NaNiAsO4 (R-3)

The starting structure is Materials Project mp-558835.

VASP relaxed the atoms and the lattice in PBE+U, with PBE PAW potentials (O, Na_pv, Ni_pv, As), a 520 eV cutoff, Gaussian smearing of 0.05 eV, U = 6.2 eV on Ni d and 5×5×5 k-points along the computed cell's own vectors. r2SCAN was run once at that geometry, with no U, from the same starting spins. The spins are collinear and spin–orbit coupling is left out, so no moment has an orbital part. An atom's moment is the part within a sphere round it, so the atoms' moments needn't add up to the cell's. In a test, such moments on V to Ni lay typically 0.2 to 0.4 μB from measured ordered moments. In a test, a search of spin orders like the one below ended with antiparallel spins for three in four known antiferromagnets, and with parallel ones for seven in eight ferromagnets.

Computing times, on virtual CPUs of a shared server
Method | k-points | Work | Runs | Total CPU time
PBE+U (VASP) | 5×5×5 | 1 cell of 14 atoms, relaxed | 7 | 2.7 h
r2SCAN (VASP) | 5×5×5 | 1 cell of 14 atoms, fixed geometry | 1 | 17 min
A total includes any relaxation, mostly from another method's geometry, and further runs for band edges, spin states, other properties or references, whose cells and meshes can differ.

The PBE+U formation energy is against the pure elements, each relaxed by the same method but with no U on Ni. It includes the fitted corrections of Wang et al. (2021) that the Materials Project uses: −0.687 eV for each O and −2.541 eV for each Ni. In a test on known compounds, such values lay typically 0.05 eV per atom from measured enthalpies, and over 0.18 in one case of ten. It doesn't show whether the crystal is stable against other compounds.

The crystal is trigonal (R-3). Its 14-atom cell in fractional coordinates:
a, b, c = 5.028, 5.028, 9.351 Å; α, β, γ = 105.6°, 105.6°, 60°
O 0.1293 0.1293 0.3878
O 0.8707 0.8707 0.6122
O 0.3805 0.7212 0.137
O 0.6195 0.2788 0.863
O 0.7212 0.0352 0.137
O 0.0352 0.3805 0.137
O 0.9648 0.6195 0.863
O 0.2788 0.9648 0.863
Na 0.7871 0.7871 0.3612
Na 0.2129 0.2129 0.6388
Ni 0.664 0.664 0.9921
Ni 0.336 0.336 0.0079
As 0.0662 0.0662 0.1985
As 0.9338 0.9338 0.8015

Spin moments in μB, in the same order of atoms:
PBE+U: 0.00 0.00 0.00 0.00 0.00 0.00 0.00 0.00 0.00 0.00 1.79 −1.79 0.00 0.00
r2SCAN: 0.00 0.00 0.00 0.00 0.00 0.00 0.00 0.00 0.00 0.00 1.69 −1.69 0.00 0.00

Property | Method and value
Net spin moment of the 14-atom cell | PBE+U gives 0.00 μB, r2SCAN gives 0.00 μB
Formation energy | PBE+U gives −1.764 eV/atom
Volume | PBE+U gives 13.90 Å³ per atom

In PBE+U the state given has antiparallel spins that cancel, and a gap at the computed k-points. Its spins started with sizes of 3 μB on Ni. The crystal was first relaxed from a start with parallel spins, and two other patterns of signs were then tried at that geometry. The lower lay 3 meV per atom of Ni below the first state, so it was relaxed in its turn and is the one given. The first had parallel spins, with a net moment of 4.00 μB for this cell. So small a difference leaves the true order open. The relaxation kept the symmetry of the atoms and their starting spins. Any distortions of under 0.02 Å were then averaged out.

The measured lattice constant a is 4.955 Å (Range and Meister, 1984), while PBE+U gives 5.028 Å. The measured lattice constant c is 26.47 Å (Range and Meister, 1984), while PBE+U gives 26.668 Å.